Trigonal ZrRh3Zn2 from first principles

The starting structure is a calculated one from the Alexandria database (agm005717957).

Method
Structure relaxed by r2SCAN in our DFT code. Also run on that structure: the hybrid HSE06 (our DFT code). Relaxed separately: PBEsol (our DFT code) and the machine-learned potential PET-MAD-S 1.6.

Computing times, on virtual CPUs of a shared AMD EPYC server
Method | k-points | One run
r2SCAN (our DFT code) | 9×9×3 | 49 s on 1 CPU
r2SCAN (VASP) | 9×9×3 | not given
PBEsol (our DFT code) | 9×9×3 | 47 s on 1 CPU
r2SCAN+SOC (our DFT code) | 9×9×3 | 88 s on 2 CPUs
HSE06 (our DFT code) | 9×9×3 | 69 s on 8 CPUs
HSE03 (our DFT code) | 9×9×3 | 75 s on 8 CPUs
PET-MAD-S 1.6 | n/a | under 1 s on 1 CPU
One run is the wall time to compute the 12-atom cell from scratch, at fixed geometry with those k-points, plus any analysis of its bands, orbitals and charges, which differs between methods.

HSE06 tends to make a metal's bands too wide and its moments too large, so a GGA is often nearer to measurement. The density of states is a broadened average over interpolated bands, and can be 20% or more from the value at the Fermi level itself.

Structure
The crystal is trigonal (P-3m1). Its primitive cell in POSCAR format:
ZrRh3Zn2
1.0
4.3693 0 0
-2.1846 3.7839 0
0 0 10.6513
Zn Zr Rh
4 2 6
Direct
0 0 0
0 0 0.5
0.3333 0.6667 0.6617
0.6667 0.3333 0.3383
0.3333 0.6667 0.1731
0.6667 0.3333 0.8269
0 0 0.2588
0 0 0.7412
0.3333 0.6667 0.4212
0.6667 0.3333 0.5788
0.3333 0.6667 0.9165
0.6667 0.3333 0.0835

Properties
Property | r2SCAN | HSE06 | PBEsol | PET-MAD-S 1.6
Formation energy (eV/atom) | −0.721 | n/a | −0.651 | −0.721
Volume per atom (Å³) | 14.67 | n/a | 14.44 | 14.64
Bulk modulus (GPa) | n/a | n/a | 195 | 176
Density of states within 0.4 eV of E_F (states/eV per atom) | 0.35 | 0.28 | 0.37 | n/a
Shear modulus (GPa) | n/a | n/a | 70 | 73
Debye temperature from elasticity (K) | n/a | n/a | 360 | 368
Highest phonon at Γ (cm⁻¹) | n/a | n/a | 231 | 224

It has no band gap in r2SCAN. It has none in HSE06 or HSE03 either.

Stability
At 0 K, PBEsol finds no imaginary vibration at the zone centre.